Relaxed structures: NbCr2

In NbCr2, one Nb atom in 8 was replaced by Mo or W. All runs used one cell of 24 atoms, in which the atoms and the lattice relaxed.

Mo substituting for Nb in NbCr2 (Fd-3m), 1 in 8, relaxed in PBEsol (GPAW):
{"group": "P-43m", "cell": {"a": 6.852}, "sites": [["Cr", "4e", 0.3746, 0.3746, 0.3746], ["Cr", "12i", 0.1244, 0.1244, 0.3741], ["Mo", "1a", 0, 0, 0], ["Nb", "3c", 0, 0.5, 0.5], ["Nb", "4e", 0.2488, 0.2488, 0.7512]]}

W substituting for Nb in NbCr2 (Fd-3m), 1 in 8, relaxed in PBEsol (GPAW):
{"group": "P-43m", "cell": {"a": 6.852}, "sites": [["Cr", "4e", 0.3745, 0.3745, 0.3745], ["Cr", "12i", 0.1242, 0.1242, 0.3737], ["Nb", "3c", 0, 0.5, 0.5], ["Nb", "4e", 0.2489, 0.2489, 0.7511], ["W", "1a", 0, 0, 0]]}

W substituting for Nb in NbCr2 (Fd-3m), 1 in 8, relaxed in r2SCAN (VASP):
{"group": "P-43m", "cell": {"a": 6.888}, "sites": [["Cr", "4e", 0.3744, 0.3744, 0.3744], ["Cr", "12i", 0.124, 0.124, 0.3734], ["Nb", "3c", 0, 0.5, 0.5], ["Nb", "4e", 0.2487, 0.2487, 0.7513], ["W", "1a", 0, 0, 0]]}
